Crystal record: SrZrPd2Bi2 (R3m)

This crystal was built from SrZrPd2Sb2 (R3m; itself made from YPtBi by substitution) by replacing Sb by Bi.

The geometry is from PBEsol (VASP, 450 eV cutoff) under symmetry constraints. Values from the machine-learned potential PET-OMat-S and LAK (VASP) follow a separate relaxation.

Computing times, on virtual CPUs of a shared server
Method | k-points | One run
PBEsol (VASP) | 10×10×10 | 3.1 min on 2 CPUs
LAK (VASP) | 10×10×10 | 4.2 min on 8 CPUs
PET-OMat-S | n/a | under 1 s on 1 CPU
One run is the wall time to compute the 6-atom cell from scratch, at fixed geometry with those k-points, plus any analysis of its bands, orbitals and charges, which differs between methods.

Spin-orbit coupling is left out of the properties listed below, though the crystal holds Bi.

Method | Band gap (eV) | Formation energy (eV/atom) | Volume per atom (Å³) | Bulk modulus (GPa)
PBEsol | 0.03 | −0.699 | 24.85 | n/a
PET-OMat-S | n/a | −0.647 | 26.31 | 57
LAK | 0.09 | n/a | 27.31 | n/a

At 0 K, PET-OMat-S finds no imaginary vibration in a supercell of 48 atoms.

The crystal is trigonal (R3m). Its primitive cell in JSON:
{"lattice_angstrom": [[-4.6472, 0.0, 0.0], [2.3236, -4.0246, 0.0], [0.0, -2.6831, 7.9712]], "species": ["Sr", "Zr", "Pd", "Pd", "Bi", "Bi"], "fractional": [[0.7518, 0.5036, 0.7447], [0.2517, 0.5033, 0.245], [0.3606, 0.7213, 0.9181], [0.8827, 0.7654, 0.3519], [0.9969, 0.9938, 0.0093], [0.5063, 0.0127, 0.481]]}